Relaxed structures: CaFCl

In CaFCl, one Ca atom in 8 was replaced by Rb, Sr or Cs. All runs used one cell of 24 atoms, in which the atoms and the lattice relaxed.

CaFCl (P4/nmm), relaxed in r2SCAN (VASP):
{"group": "P4/nmm", "origin": 2, "cell": {"a": 3.878, "c": 6.845}, "sites": [["Ca", "2c", 0.25, 0.25, 0.1948], ["Cl", "2c", 0.25, 0.25, 0.6455], ["F", "2a", 0.25, 0.75, 0]]}

Rb substituting for Ca in CaFCl (P4/nmm), 1 in 8, spin-polarized, relaxed in r2SCAN (VASP):
{"group": "I4mm", "cell": {"a": 7.907, "c": 13.935}, "sites": [["Ca", "2a", 0, 0, 0.1611], ["Ca", "4b", 0, 0.5, 0.1564], ["Ca", "8c", 0.2491, 0.2491, 0.3431], ["Cl", "2a", 0, 0, 0.4167], ["Cl", "2a", 0, 0, 0.9154], ["Cl", "4b", 0, 0.5, 0.4348], ["Cl", "8c", 0.2299, 0.2299, 0.0697], ["F", "8d", 0, 0.2495, 0.2511], ["F", "8d", 0, 0.2709, 0.7579], ["Rb", "2a", 0, 0, 0.6377]]}

Rb substituting for Ca in CaFCl (P4/nmm), 1 in 8, spin-polarized, relaxed in PBEsol (VASP):
{"group": "I4mm", "cell": {"a": 7.861, "c": 13.712}, "sites": [["Ca", "2a", 0, 0, 0.1593], ["Ca", "4b", 0, 0.5, 0.1563], ["Ca", "8c", 0.2494, 0.2494, 0.3439], ["Cl", "2a", 0, 0, 0.4168], ["Cl", "2a", 0, 0, 0.9167], ["Cl", "4b", 0, 0.5, 0.4375], ["Cl", "8c", 0.2301, 0.2301, 0.0675], ["F", "8d", 0, 0.2496, 0.2508], ["F", "8d", 0, 0.2714, 0.7582], ["Rb", "2a", 0, 0, 0.6375]]}

Sr substituting for Ca in CaFCl (P4/nmm), 1 in 8, relaxed in r2SCAN (VASP):
{"group": "I4mm", "cell": {"a": 7.817, "c": 13.759}, "sites": [["Ca", "2a", 0, 0, 0.1551], ["Ca", "4b", 0, 0.5, 0.154], ["Ca", "8c", 0.2496, 0.2496, 0.8471], ["Cl", "2a", 0, 0, 0.425], ["Cl", "2a", 0, 0, 0.9229], ["Cl", "4b", 0, 0.5, 0.4286], ["Cl", "8c", 0.2442, 0.2442, 0.0722], ["F", "8d", 0, 0.2495, 0.251], ["F", "8d", 0, 0.2567, 0.7514], ["Sr", "2a", 0, 0, 0.6452]]}

Sr substituting for Ca in CaFCl (P4/nmm), 1 in 8, relaxed in PBEsol (VASP):
{"group": "I4mm", "cell": {"a": 7.764, "c": 13.567}, "sites": [["Ca", "2a", 0, 0, 0.154], ["Ca", "4b", 0, 0.5, 0.1533], ["Ca", "8c", 0.2497, 0.2497, 0.8478], ["Cl", "2a", 0, 0, 0.4255], ["Cl", "2a", 0, 0, 0.9246], ["Cl", "4b", 0, 0.5, 0.4301], ["Cl", "8c", 0.2445, 0.2445, 0.0708], ["F", "8d", 0, 0.2495, 0.2508], ["F", "8d", 0, 0.2568, 0.7517], ["Sr", "2a", 0, 0, 0.6447]]}

Cs substituting for Ca in CaFCl (P4/nmm), 1 in 8, spin-polarized, relaxed in r2SCAN (VASP):
{"group": "I4mm", "cell": {"a": 7.972, "c": 14.062}, "sites": [["Ca", "2a", 0, 0, 0.1644], ["Ca", "4b", 0, 0.5, 0.1578], ["Ca", "8c", 0.2488, 0.2488, 0.3429], ["Cl", "2a", 0, 0, 0.4095], ["Cl", "2a", 0, 0, 0.9131], ["Cl", "4b", 0, 0.5, 0.4364], ["Cl", "8c", 0.224, 0.224, 0.0685], ["Cs", "2a", 0, 0, 0.6328], ["F", "8d", 0, 0.2505, 0.251], ["F", "8d", 0, 0.2757, 0.7605]]}

Cs substituting for Ca in CaFCl (P4/nmm), 1 in 8, spin-polarized, relaxed in PBEsol (VASP):
{"group": "I4mm", "cell": {"a": 7.917, "c": 13.843}, "sites": [["Ca", "2a", 0, 0, 0.1627], ["Ca", "4b", 0, 0.5, 0.1576], ["Ca", "8c", 0.2492, 0.2492, 0.344], ["Cl", "2a", 0, 0, 0.4098], ["Cl", "2a", 0, 0, 0.9136], ["Cl", "4b", 0, 0.5, 0.4391], ["Cl", "8c", 0.2247, 0.2247, 0.0663], ["Cs", "2a", 0, 0, 0.6332], ["F", "8d", 0, 0.2504, 0.2506], ["F", "8d", 0, 0.2762, 0.7609]]}
